Relaxed structures: Sr3SSe2

Hydrostatic pressure was applied to Sr3SSe2. The atoms and the lattice relaxed at each pressure.

Sr3SSe2 (P-3m1), relaxed in PBEsol+D3(BJ) (GPAW):
{"group": "P-3m1", "cell": {"a": 4.277, "c": 10.485}, "sites": [["S", "1b", 0, 0, 0.5], ["Se", "2d", "1/3", "2/3", 0.8296], ["Sr", "1a", 0, 0, 0], ["Sr", "2d", "1/3", "2/3", 0.341]]}

Sr3SSe2 (P-3m1), relaxed in BEEF-vdW (VASP):
{"group": "P-3m1", "cell": {"a": 4.423, "c": 10.846}, "sites": [["S", "1b", 0, 0, 0.5], ["Se", "2d", "1/3", "2/3", 0.8296], ["Sr", "1a", 0, 0, 0], ["Sr", "2d", "1/3", "2/3", 0.3409]]}

Sr3SSe2 (P-3m1), relaxed in r2SCAN+D3(BJ) (our DFT code):
{"group": "P-3m1", "cell": {"a": 4.355, "c": 10.675}, "sites": [["S", "1b", 0, 0, 0.5], ["Se", "2d", "1/3", "2/3", 0.8297], ["Sr", "1a", 0, 0, 0], ["Sr", "2d", "1/3", "2/3", 0.3406]]}

Sr3SSe2 (P-3m1), at 0.5 GPa, relaxed in r2SCAN (our DFT code):
{"group": "P-3m1", "cell": {"a": 4.365, "c": 10.7}, "sites": [["S", "1b", 0, 0, 0.5], ["Se", "2d", "1/3", "2/3", 0.8297], ["Sr", "1a", 0, 0, 0], ["Sr", "2d", "1/3", "2/3", 0.3406]]}

Sr3SSe2 (P-3m1), at 0.5 GPa, relaxed in PBEsol (our DFT code):
{"group": "P-3m1", "cell": {"a": 4.312, "c": 10.57}, "sites": [["S", "1b", 0, 0, 0.5], ["Se", "2d", "1/3", "2/3", 0.8296], ["Sr", "1a", 0, 0, 0], ["Sr", "2d", "1/3", "2/3", 0.3409]]}

Sr3SSe2 (P-3m1), at 0.5 GPa, relaxed in PBEsol+D3(BJ) (GPAW):
{"group": "P-3m1", "cell": {"a": 4.264, "c": 10.452}, "sites": [["S", "1b", 0, 0, 0.5], ["Se", "2d", "1/3", "2/3", 0.8296], ["Sr", "1a", 0, 0, 0], ["Sr", "2d", "1/3", "2/3", 0.341]]}

Sr3SSe2 (P-3m1), at 0.5 GPa, relaxed in BEEF-vdW (VASP):
{"group": "P-3m1", "cell": {"a": 4.406, "c": 10.804}, "sites": [["S", "1b", 0, 0, 0.5], ["Se", "2d", "1/3", "2/3", 0.8296], ["Sr", "1a", 0, 0, 0], ["Sr", "2d", "1/3", "2/3", 0.341]]}

Sr3SSe2 (P-3m1), at 0.5 GPa, relaxed in r2SCAN+D3(BJ) (our DFT code):
{"group": "P-3m1", "cell": {"a": 4.341, "c": 10.639}, "sites": [["S", "1b", 0, 0, 0.5], ["Se", "2d", "1/3", "2/3", 0.8297], ["Sr", "1a", 0, 0, 0], ["Sr", "2d", "1/3", "2/3", 0.3407]]}

Sr3SSe2 (P-3m1), at 1 GPa, relaxed in r2SCAN (our DFT code):
{"group": "P-3m1", "cell": {"a": 4.351, "c": 10.665}, "sites": [["S", "1b", 0, 0, 0.5], ["Se", "2d", "1/3", "2/3", 0.8297], ["Sr", "1a", 0, 0, 0], ["Sr", "2d", "1/3", "2/3", 0.3406]]}

Sr3SSe2 (P-3m1), at 1 GPa, relaxed in PBEsol (our DFT code):
{"group": "P-3m1", "cell": {"a": 4.297, "c": 10.536}, "sites": [["S", "1b", 0, 0, 0.5], ["Se", "2d", "1/3", "2/3", 0.8296], ["Sr", "1a", 0, 0, 0], ["Sr", "2d", "1/3", "2/3", 0.3409]]}

Sr3SSe2 (P-3m1), at 1 GPa, relaxed in PBEsol+D3(BJ) (GPAW):
{"group": "P-3m1", "cell": {"a": 4.251, "c": 10.42}, "sites": [["S", "1b", 0, 0, 0.5], ["Se", "2d", "1/3", "2/3", 0.8296], ["Sr", "1a", 0, 0, 0], ["Sr", "2d", "1/3", "2/3", 0.341]]}

Sr3SSe2 (P-3m1), at 1 GPa, relaxed in BEEF-vdW (VASP):
{"group": "P-3m1", "cell": {"a": 4.39, "c": 10.764}, "sites": [["S", "1b", 0, 0, 0.5], ["Se", "2d", "1/3", "2/3", 0.8295], ["Sr", "1a", 0, 0, 0], ["Sr", "2d", "1/3", "2/3", 0.341]]}

Sr3SSe2 (P-3m1), at 1 GPa, relaxed in r2SCAN+D3(BJ) (our DFT code):
{"group": "P-3m1", "cell": {"a": 4.327, "c": 10.605}, "sites": [["S", "1b", 0, 0, 0.5], ["Se", "2d", "1/3", "2/3", 0.8297], ["Sr", "1a", 0, 0, 0], ["Sr", "2d", "1/3", "2/3", 0.3407]]}

Sr3SSe2 (P-3m1), at 2 GPa, relaxed in r2SCAN (our DFT code):
{"group": "P-3m1", "cell": {"a": 4.324, "c": 10.599}, "sites": [["S", "1b", 0, 0, 0.5], ["Se", "2d", "1/3", "2/3", 0.8297], ["Sr", "1a", 0, 0, 0], ["Sr", "2d", "1/3", "2/3", 0.3407]]}

Sr3SSe2 (P-3m1), at 2 GPa, relaxed in PBEsol (our DFT code):
{"group": "P-3m1", "cell": {"a": 4.271, "c": 10.471}, "sites": [["S", "1b", 0, 0, 0.5], ["Se", "2d", "1/3", "2/3", 0.8296], ["Sr", "1a", 0, 0, 0], ["Sr", "2d", "1/3", "2/3", 0.341]]}

Sr3SSe2 (P-3m1), at 2 GPa, relaxed in PBEsol+D3(BJ) (GPAW):
{"group": "P-3m1", "cell": {"a": 4.227, "c": 10.361}, "sites": [["S", "1b", 0, 0, 0.5], ["Se", "2d", "1/3", "2/3", 0.8295], ["Sr", "1a", 0, 0, 0], ["Sr", "2d", "1/3", "2/3", 0.3411]]}

Sr3SSe2 (P-3m1), at 2 GPa, relaxed in BEEF-vdW (VASP):
{"group": "P-3m1", "cell": {"a": 4.359, "c": 10.689}, "sites": [["S", "1b", 0, 0, 0.5], ["Se", "2d", "1/3", "2/3", 0.8295], ["Sr", "1a", 0, 0, 0], ["Sr", "2d", "1/3", "2/3", 0.3411]]}

Sr3SSe2 (P-3m1), at 2 GPa, relaxed in r2SCAN+D3(BJ) (our DFT code):
{"group": "P-3m1", "cell": {"a": 4.301, "c": 10.542}, "sites": [["S", "1b", 0, 0, 0.5], ["Se", "2d", "1/3", "2/3", 0.8296], ["Sr", "1a", 0, 0, 0], ["Sr", "2d", "1/3", "2/3", 0.3408]]}
